Relaxed structures: Ru3Co2Ni2

Films of Ru3Co2Ni2 were cut with (0001) or (10-11) faces. Each has the bulk's composition, and bare surfaces. Indices refer to the conventional cell of the ordered crystal (R-3m). The in-plane lattice was held at the bulk's, and all atoms relaxed.

Ru3Co2Ni2 (R-3m), spin-polarized, relaxed in r2SCAN:
{"group": "R-3m", "cell": {"a": 2.604, "c": 43.861}, "sites": [["Co", "6c", 0, 0, 0.2153], ["Ni", "6c", 0, 0, 0.3557], ["Ru", "3b", 0, 0, 0.5], ["Ru", "6c", 0, 0, 0.07]]}

Ru3Co2Ni2 (R-3m), spin-polarized, relaxed in PBEsol:
{"group": "R-3m", "cell": {"a": 2.574, "c": 43.072}, "sites": [["Co", "6c", 0, 0, 0.2149], ["Ni", "6c", 0, 0, 0.3562], ["Ru", "3b", 0, 0, 0.5], ["Ru", "6c", 0, 0, 0.0711]]}

The (0001) surface of Ru3Co2Ni2 (R-3m), 14.3 Å film, spin-polarized, relaxed in r2SCAN:
7
Lattice="2.6036 0 0 -1.3018 2.2548 0 0 0 25.3736" pbc="T T F"
Ni 1.302 0.752 6.367
Ru 0 0 8.435
Co 0 1.503 10.557
Ru 1.302 0.752 12.687
Co 0 0 14.816
Ru 0 1.503 16.938
Ni 1.302 0.752 19.007

The (0001) surface of Ru3Co2Ni2 (R-3m), 14.3 Å film, spin-polarized, relaxed in PBEsol:
7
Lattice="2.5742 0 0 -1.2871 2.2293 0 0 0 25.3736" pbc="T T F"
Ni 1.287 0.743 6.528
Ru 0 0 8.578
Co 0 1.486 10.6
Ru 1.287 0.743 12.687
Co 0 0 14.773
Ru 0 1.486 16.795
Ni 1.287 0.743 18.846

The (10-11) surface of Ru3Co2Ni2 (R-3m), 8.9 Å film, spin-polarized, relaxed in r2SCAN:
28
Lattice="2.6036 0 0 -1.3018 14.6422 0 0 0 21.5875" pbc="T T F"
Ru 0 2.923 6.641
Co 0 9.303 6.905
Ni 1.302 0.872 7.351
Ru 1.302 7.185 7.425
Ni 1.302 13.54 7.929
Co 0 5.054 8.078
Ru 0 11.399 8.216
Ru 1.302 2.978 8.811
Co 1.302 9.251 8.987
Ni 0 0.839 9.475
Ru 0 7.145 9.627
Ni 0 13.457 10.015
Co 1.302 5.001 10.37
Ru 1.302 11.31 10.457
Ru 0 2.862 11.131
Co 0 9.171 11.217
Ni 1.302 0.715 11.573
Ru 1.302 7.027 11.96
Ni 1.302 13.333 12.112
Co 0 4.921 12.6
Ru 0 11.194 12.776
Ru 1.302 2.773 13.371
Co 1.302 9.118 13.509
Ni 0 0.632 13.658
Ru 0 6.987 14.162
Ni 0 13.3 14.236
Co 1.302 4.869 14.682
Ru 1.302 11.249 14.946

The (10-11) surface of Ru3Co2Ni2 (R-3m), 8.9 Å film, spin-polarized, relaxed in PBEsol:
28
Lattice="2.5742 0 0 -1.2871 14.3764 0 0 0 21.5875" pbc="T T F"
Ru 0 2.939 6.649
Co 0 9.146 6.992
Ni 1.287 0.917 7.356
Ru 1.287 7.081 7.463
Ni 1.287 13.289 7.916
Co 0 4.958 8.187
Ru 0 11.189 8.261
Ru 1.287 2.939 8.812
Co 1.287 9.067 9.014
Ni 0 0.831 9.489
Ru 0 6.957 9.655
Ni 0 13.19 9.989
Co 1.287 4.894 10.346
Ru 1.287 11.066 10.479
Ru 0 2.848 11.109
Co 0 9.021 11.242
Ni 1.287 0.725 11.598
Ru 1.287 6.957 11.932
Ni 1.287 13.083 12.098
Co 0 4.848 12.573
Ru 0 10.976 12.775
Ru 1.287 2.726 13.326
Co 1.287 8.957 13.401
Ni 0 0.626 13.672
Ru 0 6.834 14.125
Ni 0 12.997 14.231
Co 1.287 4.769 14.595
Ru 1.287 10.976 14.939
